Crystal record: HfVS2Se2 (C2/m)

The starting structure is that of HfSe2 (P-3m1), with 1/2 of the Hf replaced by V and 1/2 of the Se replaced by S in one ordered arrangement.

How was it computed?
We optimised the atoms and lattice with plane-wave rVV10 in our DFT code, keeping the symmetry. We then ran the hybrid HSE06+D3(BJ) (our DFT code) and r2SCAN+SOC (VASP) on the result.

Computing times, on virtual CPUs of a shared AMD EPYC server
Method | k-points | One run
rVV10 (our DFT code) | 11×7×11 | 94 s on 2 CPUs
r2SCAN+D3(BJ) (VASP) | 11×7×11 | not given
r2SCAN+SOC (VASP) | 11×7×11 | not given
MVS (VASP) | 11×7×11 | not given
HSE06+D3(BJ) (our DFT code) | 10×7×10 | 2.1 min on 16 CPUs
HISS (our DFT code) | 10×7×10 | 2.1 min on 16 CPUs
PBEsol+DMFT (w2dynamics) | 10×6×10 | not given
One run is the wall time to compute the 6-atom cell from scratch, at fixed geometry with those k-points, plus any analysis of its bands, orbitals and charges, which differs between methods. DMFT's k-points and times are for primitive cells, which can have fewer atoms, and one run covers its bands and all the iterations of its loop.

The formation energy's elemental references include the S8 molecule. HSE06+D3(BJ) tends to make a metal's bands too wide and its moments too large, so a GGA is often nearer to measurement. Bulk HfVS2Se2 was computed with parallel spins. At its relaxed geometry under rVV10, the lower of two antiparallel starts ends within 15 meV per magnetic atom, so the true order is left open. The geometry comes from the rVV10 functional, which tends to make lattice constants too large, by up to about 3%. A review of the runs doubts the spin moment per atom and formation energy from HSE06+D3(BJ) (our DFT code), as the run may have ended in a false, metastable or unconverged electronic or spin state.

What does the calculation predict?
Property | Method and value
Formation energy (eV/atom) | rVV10 gives −1.107
Spin moment per atom (μB) | rVV10 gives 0.17, HSE06+D3(BJ) gives 0.18, r2SCAN+SOC gives 0.18
Volume per atom (Å³) | rVV10 gives 21.82
Bulk modulus (GPa) | rVV10 gives 40

It has no band gap in rVV10, and the states at the Fermi level are mainly V d. It has none in HSE06+D3(BJ) or HISS either. Dynamical mean-field theory (PBEsol+DMFT in w2dynamics; U = 4.9 eV and J = 0.64 eV on V d; a static U of 3 eV on S p and 3 eV on Se p) describes the paramagnet at 600 K. Such results depend on U and J, and some true Mott insulators stay metals. The paramagnet is a metal whose quasiparticles are damped, so its mass enhancement is rough. It has a mass enhancement of 2.0 and unscreened d moments of up to 1.0 μB.

What is known of its stability?
At 0 K, rVV10 finds no imaginary vibration at the zone centre.

Where are the atoms?
The crystal is monoclinic (C2/m). Its primitive cell in POSCAR format:
HfVS2Se2
1.0
0 3.5577 0
-2.8264 0 5.5075
3.8941 -1.7789 5.431
S V Se Hf
2 1 2 1
Direct
0.8795 0.4392 0.7589
0.1205 0.5608 0.2411
0 0 0
0.3666 0.9818 0.7332
0.6334 0.0182 0.2668
0.5 0.5 0